Nb6InGa (Pm-3)

This crystal was derived from Nb6InSn (Pm-3; itself made from Nb3Sn by substitution) by replacing Sn by Ga.

VASP relaxed the cell in PBEsol, with PBE PAW potentials (Ga_d, Nb_sv, In_d), a 450 eV cutoff, Gaussian smearing of 0.1 eV. A copy was also relaxed with the machine-learned potential MACE-MPA-0.

Computing times, on virtual CPUs of a shared server
Method | k-points | One run
PBEsol (VASP) | 8×8×8 | 3 min on 1 CPU
MACE-MPA-0 | n/a | under 1 s on 1 CPU
One run is the wall time to compute the 8-atom cell from scratch, at fixed geometry with those k-points, plus any analysis of its bands, orbitals and charges, which differs between methods.

The density of states is a broadened average over interpolated bands, and can be 20% or more from the value at the Fermi level itself.

{"space_group": "Pm-3 (No. 200)", "abc_angstrom": [5.188, 5.188, 5.188], "angles": [90, 90, 90], "sites": [["Nb", "6g", 0, 0.2429, 0.5], ["In", "1b", 0.5, 0.5, 0.5], ["Ga", "1a", 0, 0, 0]]}

At 0 K, MACE-MPA-0 finds a vibration that is very soft or unstable.

Method | Formation energy (eV/atom) | Volume per atom (Å³) | Bulk modulus (GPa) | Density of states at E_F (states/eV per atom)
PBEsol | −0.104 | 17.46 | n/a | 1.43
MACE-MPA-0 | −0.094 | 18.13 | 116 | n/a

It has no band gap in PBEsol, and the states at the Fermi level are mainly Nb d.